Relaxed structures: Mg2YSi2

In Mg2YSi2, every Mg atom was replaced by Cd or In. Each began in the structure of Mg2YSi2, and the atoms and the lattice relaxed within its symmetry.

Mg2YSi2 (I4/mmm), relaxed in MS1 (VASP):
{"group": "I4/mmm", "cell": {"a": 4.206, "c": 11.426}, "sites": [["Mg", "4d", 0, 0.5, 0.25], ["Si", "4e", 0, 0, 0.3973], ["Y", "2a", 0, 0, 0]]}

Cd2YSi2 (I4/mmm), unstable to distortion according to a learned potential, relaxed in PBEsol (our DFT code):
{"group": "I4/mmm", "cell": {"a": 4.114, "c": 11.831}, "sites": [["Cd", "4d", 0, 0.5, 0.25], ["Si", "4e", 0, 0, 0.4023], ["Y", "2a", 0, 0, 0]]}

Cd2YSi2 (I4/mmm), unstable to distortion according to a learned potential, relaxed in MS1 (VASP):
{"group": "I4/mmm", "cell": {"a": 4.157, "c": 11.904}, "sites": [["Cd", "4d", 0, 0.5, 0.25], ["Si", "4e", 0, 0, 0.4023], ["Y", "2a", 0, 0, 0]]}

In2YSi2 (I4/mmm), unstable to distortion according to a learned potential, relaxed in PBEsol (our DFT code):
{"group": "I4/mmm", "cell": {"a": 4.123, "c": 12.93}, "sites": [["In", "4d", 0, 0.5, 0.25], ["Si", "4e", 0, 0, 0.4117], ["Y", "2a", 0, 0, 0]]}

In2YSi2 (I4/mmm), unstable to distortion according to a learned potential, relaxed in MS1 (VASP):
{"group": "I4/mmm", "cell": {"a": 4.139, "c": 13.163}, "sites": [["In", "4d", 0, 0.5, 0.25], ["Si", "4e", 0, 0, 0.4124], ["Y", "2a", 0, 0, 0]]}

In2YSi2 (I4/mmm), held on the lattice of Mg2YSi2, relaxed in r2SCAN (our DFT code):
{"group": "I4/mmm", "cell": {"a": 4.181, "c": 11.511}, "sites": [["In", "4d", 0, 0.5, 0.25], ["Si", "4e", 0, 0, 0.4051], ["Y", "2a", 0, 0, 0]]}

In2YSi2 (I4/mmm), held on the lattice of Mg2YSi2, relaxed in PBEsol (our DFT code):
{"group": "I4/mmm", "cell": {"a": 4.136, "c": 11.522}, "sites": [["In", "4d", 0, 0.5, 0.25], ["Si", "4e", 0, 0, 0.4051], ["Y", "2a", 0, 0, 0]]}

In2YSi2 (I4/mmm), held on the lattice of Mg2YSi2, relaxed in MS1 (VASP):
{"group": "I4/mmm", "cell": {"a": 4.206, "c": 11.425}, "sites": [["In", "4d", 0, 0.5, 0.25], ["Si", "4e", 0, 0, 0.4045], ["Y", "2a", 0, 0, 0]]}
